Crystal record: Mo2WRu (P4/mmm)

This crystal was derived from Ta2WRu (P4/mmm; itself made from NbRu by substitution) by replacing Ta by Mo.

Method
PBE: plane-wave DFT (VASP), gave the structure
PET-OMAD-S: machine-learned potential, relaxed for itself

Computing times, on virtual CPUs of a shared server
Method | k-points | One run
PBE (VASP) | 11×11×6 | 59 s on 1 CPU
r2SCAN+SOC (VASP) | 11×11×6 | 6.5 min on 2 CPUs
PET-OMAD-S | n/a | under 1 s on 1 CPU
One run is the wall time to compute the 4-atom cell from scratch, at fixed geometry with those k-points, plus any analysis of its bands, orbitals and charges, which differs between methods.

A machine-learned potential finds that this structure, once disturbed, distorts and gains at least 15 meV per atom. The plasma energy is the unscreened one, from the bands' slopes on the Fermi surface, which was sampled on a fine grid of its own, and not on the k-mesh. It is not the plasmon's energy, which is shifted by transitions between bands. Among metals that have been measured, Drude fits to optical data mostly come within 10% of such values for simple and noble metals. They are up to about 40% lower for transition metals and their compounds, and lower still for strongly correlated ones. The mean over directions is a root mean square. Spin-orbit coupling can matter with W: in tests on metals with 5d elements, it lowered the plasma energy by 5% typically and 17% at most. The product ρλ of resistivity and mean free path follows from the Fermi surface alone, which was sampled on a fine grid of its own, and not on the k-mesh. It assumes one mean free path λ for all electrons, and gives neither ρ nor λ by itself. The smaller it is, the less resistivity a thin film's or wire's surfaces add. As a guide to real films it is rough: among metals that have been measured, fits to resistivity against thickness match it for some, and are larger for most, at times tenfold. The mean over directions is a harmonic one. Spin-orbit coupling can matter with W: in tests on W and Pt, it raised ρλ by 10 to 25%.

Structure
data_Mo2WRu
_symmetry_space_group_name_H-M 'P4/mmm'
_symmetry_Int_Tables_number 123
_cell_length_a 3.144
_cell_length_b 3.144
_cell_length_c 6.281
_cell_angle_alpha 90
_cell_angle_beta 90
_cell_angle_gamma 90
loop_
_atom_site_label
_atom_site_fract_x
_atom_site_fract_y
_atom_site_fract_z
Ru1 0.5 0.5 0.5
Mo1 0 0 0.2449
W1 0.5 0.5 0

Stability
At 0 K, PBE finds no imaginary vibration at the zone centre, though PET-OMAD-S finds it unstable, with imaginary vibration in a supercell of 16 atoms (down to 44i cm⁻¹). In PBE it is unstable against its elements.

Properties
Method | Formation energy (eV/atom) | Volume per atom (Å³) | Drude plasma energy (mean over directions), in eV | Resistivity times mean free path, ρλ (mean over directions), in 10⁻¹⁶ Ω m²
PBE | 0.151 | 15.53 | 6.40 | 5.59
PET-OMAD-S | 0.151 | 15.04 | n/a | n/a

It has no band gap in PBE, and the states at the Fermi level are mainly Mo d and Ru d.